Computed properties of CuGaSi2O6 (R32)

This crystal was derived from CuInGe2O6 (R3; itself made from ZnSnO3 by substitution) by replacing Ge by Si, then replacing In by Ga.

Our DFT code relaxed the cell in r2SCAN, with our DFT code's soft PAW datasets, plane waves to 500 eV, Gaussian smearing of 0.1 eV. A copy was also relaxed with the hybrid HSE06 (our DFT code), PBEsol (our DFT code) and the machine-learned potential SevenNet-0.

Computing times, on virtual CPUs of a shared Intel Xeon server
Method | k-points | One run
r2SCAN (our DFT code) | 7×7×7 | 2.1 min on 1 CPU
PBEsol (our DFT code) | 7×7×7 | 68 s on 1 CPU
OFR2 (VASP) | 7×7×7 | not given
r2SCAN (our DFT code, second run) | 7×7×7 | 1.9 min on 1 CPU
HSEsol (VASP) | 4×4×4 | not given
HSE06 (our DFT code) | 7×7×7 | 4.6 min on 4 CPUs
SevenNet-0 | n/a | under 1 s on 1 CPU
One run is the wall time to compute the 10-atom cell from scratch, at fixed geometry with those k-points, plus any analysis of its bands, orbitals and charges, which differs between methods.

A machine-learned potential finds that this structure, once disturbed, distorts and gains at least 25 meV per atom. The density of states is a broadened average over interpolated bands, and can be 20% or more from the value at the Fermi level itself.

Band gap (eV): r2SCAN gives 0.24, HSE06 gives 1.89, PBEsol gives 0.00
Formation energy (eV/atom): r2SCAN gives −2.012, HSE06 gives −1.920, PBEsol gives −1.925, SevenNet-0 gives −1.787
Volume per atom (Å³): r2SCAN gives 8.39, HSE06 gives 8.35, PBEsol gives 8.41, SevenNet-0 gives 8.80
Bulk modulus (GPa): SevenNet-0 gives 216
Density of states at E_F (states/eV per atom): PBEsol gives 0.25
Highest phonon at Γ (cm⁻¹): r2SCAN gives 868, HSE06 gives 885, PBEsol gives 833, SevenNet-0 gives 813

At 0 K, r2SCAN finds it unstable, with imaginary vibration at the zone centre (down to 175i cm⁻¹).

The crystal is trigonal (R32). Its primitive cell in fractional coordinates:
a, b, c = 4.989, 4.989, 4.989 Å; α, β, γ = 58.04°, 58.04°, 58.04°
O 0.8389 0.2497 0.6606
O 0.6606 0.8389 0.2497
O 0.2497 0.6606 0.8389
O 0.1338 0.7497 0.3656
O 0.7497 0.3656 0.1338
O 0.3656 0.1338 0.7497
Cu 0.2497 0.2497 0.2497
Si 0.9945 0.9945 0.9945
Si 0.5049 0.5049 0.5049
Ga 0.7497 0.7497 0.7497